Computed properties of ZrCo7 (Fm-3m)

This crystal was built from TiIr7 (Fm-3m) by replacing Ti by Zr, then replacing Ir by Co.

r2SCAN: meta-GGA DFT (VASP), gave the structure
PBEsol: plane-wave DFT (VASP), relaxed for itself
PET-OMat-S: machine-learned potential, relaxed for itself
OFR2: meta-GGA DFT (VASP), relaxed for itself

Computing times, on virtual CPUs of a shared Intel Xeon server
Method | k-points | One run
r2SCAN (VASP) | 8×8×8 | not given
PBEsol (VASP) | 8×8×8 | not given
r2SCAN+SOC (VASP) | 8×8×8 | not given
OFR2 (VASP) | 8×8×8 | not given
PET-OMat-S | n/a | under 1 s on 1 CPU
PBEsol+DMFT (w2dynamics) | 14×14×14 | 13 min on 8 CPUs
One run is the wall time to compute the 8-atom cell from scratch, at fixed geometry with those k-points, plus any analysis of its bands, orbitals and charges, which differs between methods. DMFT's k-points and times are for primitive cells, which can have fewer atoms, and one run covers its bands and all the iterations of its loop.

r2SCAN tends to overstate a metal's moments. OFR2 is an orbital-free form of r2SCAN, made for metals, which takes the density's Laplacian in place of the kinetic energy density. The density of states is a broadened average over interpolated bands, and can be 20% or more from the value at the Fermi level itself. Bulk ZrCo7 was computed with parallel spins. At its relaxed geometry under PBEsol, the lower of two antiparallel starts ends about 50 meV per magnetic atom higher, and no other order was tried. That test may not hold for r2SCAN, which finds much larger moments.

The crystal is cubic (Fm-3m). Its primitive cell in fractional coordinates:
a, b, c = 5.154, 5.154, 5.154 Å; α, β, γ = 60°, 60°, 60°
Zr 0 0 0
Co 0.5 0.5 0.5
Co 0.5 0 0
Co 0.5 0 0.5
Co 0 0.5 0.5
Co 0 0.5 0
Co 0.5 0.5 0
Co 0 0 0.5

Property | r2SCAN | PBEsol | PET-OMat-S | OFR2
Formation energy (eV/atom) | 0.031 | 0.025 | 0.015 | 0.038
Spin moment per atom (μB) | 1.32 | 1.08 | n/a | 1.21
Volume per atom (Å³) | 12.10 | 11.44 | 12.03 | 11.58
Bulk modulus (GPa) | 171 | 198 | 161 | n/a
Density of states at E_F (states/eV per atom) | 0.47 | 1.22 | n/a | 1.04
Shear modulus (GPa) | 85 | 82 | 63 | n/a
Debye temperature from elasticity (K) | 454 | 444 | 391 | n/a
Highest phonon at Γ (cm⁻¹) | n/a | 297 | 292 | n/a

It has no band gap in r2SCAN, and the states at the Fermi level are mainly Co d. Dynamical mean-field theory (PBEsol+DMFT in w2dynamics; U = 7.3 eV and J = 0.88 eV on Co d) describes the paramagnet at 600 K. Such results depend on U and J. The paramagnet is a Fermi liquid. It has a mass enhancement of 2.1 and unscreened d moments of up to 0.8 μB.

At 0 K, PBEsol finds no imaginary vibration at the zone centre. In r2SCAN it is unstable against its elements.